Rh4Co4Hg4AlGa3 (P-43m)

Rh4Co4Hg4AlGa3 was modelled from RhCoZnAl (F-43m) by replacing Zn by Hg, then replacing 75% of the Al by Ga in an ordered pattern.

How was it computed?
The geometry is from PBEsol (GPAW, 650 eV cutoff) under symmetry constraints. Values from the machine-learned potential MACE-MPA-0 follow a separate relaxation.

Computing times, on virtual CPUs of a shared AMD EPYC server
Method | k-points | One run
PBEsol (GPAW) | 6×6×6 | 3.5 min on 8 CPUs
MACE-MPA-0 | n/a | under 1 s on 1 CPU
One run is the wall time to compute the 16-atom cell from scratch, at fixed geometry with those k-points, plus any analysis of its bands, orbitals and charges, which differs between methods.

The density of states is a broadened average over interpolated bands, and can be 20% or more from the value at the Fermi level itself. The spins were started parallel, and another order may lie lower.

What does the calculation predict?
Property | Method and value
Formation energy (eV/atom) | PBEsol gives −0.057, MACE-MPA-0 gives −0.011
Spin moment per atom (μB) | PBEsol gives 0.05
Volume per atom (Å³) | PBEsol gives 14.31, MACE-MPA-0 gives 15.06
Bulk modulus (GPa) | MACE-MPA-0 gives 164
Density of states within 0.4 eV of E_F (states/eV per atom) | PBEsol gives 0.88

It has no band gap in PBEsol, and the states at the Fermi level are mainly Co d and Rh d.

What is known of its stability?
At 0 K, MACE-MPA-0 finds no imaginary vibration at the zone centre.

Where are the atoms?
Cubic, P-43m (No. 215), with a = 6.118 Å
Ga 3c (0, 1/2, 1/2)
Al 1a (0, 0, 0)
Co 4e (0.251, 0.251, 0.251)
Hg 3d (0, 0, 1/2), 1b (1/2, 1/2, 1/2)
Rh 4e (0.250, 0.250, 0.750)